Crystal record: Pd8Tl (I4/mmm)

This crystal was derived from Pd8Al (I4/mmm) by replacing Al by Tl.

We optimised the atoms and lattice with plane-wave r2SCAN in VASP, keeping the symmetry. We then ran the hybrid HSE06 (VASP) on the result. For comparison we relaxed it with PBEsol (VASP) and the machine-learned potential MACE-MPA-0.

Computing times, on virtual CPUs of a shared Intel Xeon server
Method | k-points | One run
r2SCAN (VASP) | 9×9×9 | not given
r2SCAN (GPAW) | 9×9×9 | 9.4 min on 8 CPUs
PBEsol (VASP) | 9×9×9 | not given
SCAN+rVV10 (VASP) | 9×9×9 | not given
HSE06 (VASP) | 8×8×8 | not given
MACE-MPA-0 | n/a | under 1 s on 1 CPU
One run is the wall time to compute the 9-atom cell from scratch, at fixed geometry with those k-points, plus any analysis of its bands, orbitals and charges, which differs between methods. HSE06 (VASP) takes its exact exchange from every second k-point along each axis.

HSE06 tends to make a metal's bands too wide and its moments too large, so a GGA is often nearer to measurement. The density of states is a broadened average over interpolated bands, and can be 20% or more from the value at the Fermi level itself.

The crystal is tetragonal (I4/mmm). Its primitive cell in JSON:
{"lattice_angstrom": [[-4.222, 4.222, 1.9768], [4.222, -4.222, 1.9768], [4.222, 4.222, -1.9768]], "species": ["Tl", "Pd", "Pd", "Pd", "Pd", "Pd", "Pd", "Pd", "Pd"], "fractional": [[0.0, 0.0, 0.0], [0.3306, 0.3306, 0.6613], [0.6694, 0.6694, 0.3387], [0.3306, 0.6694, 0.0], [0.6694, 0.3306, 0.0], [0.0, 0.3365, 0.3365], [0.0, 0.6635, 0.6635], [0.3365, 0.0, 0.3365], [0.6635, 0.0, 0.6635]]}

Method | Formation energy (eV/atom) | Volume per atom (Å³) | Bulk modulus (GPa) | Density of states at E_F (states/eV per atom)
r2SCAN | −0.108 | 15.66 | n/a | 1.17
HSE06 | n/a | n/a | n/a | 0.76
PBEsol | −0.099 | 15.20 | n/a | 1.20
MACE-MPA-0 | −0.089 | 16.23 | 136 | n/a

It has no band gap in r2SCAN, and the states at the Fermi level are mainly Pd d. It has none in HSE06 either.

At 0 K, MACE-MPA-0 finds no imaginary vibration in a supercell of 72 atoms.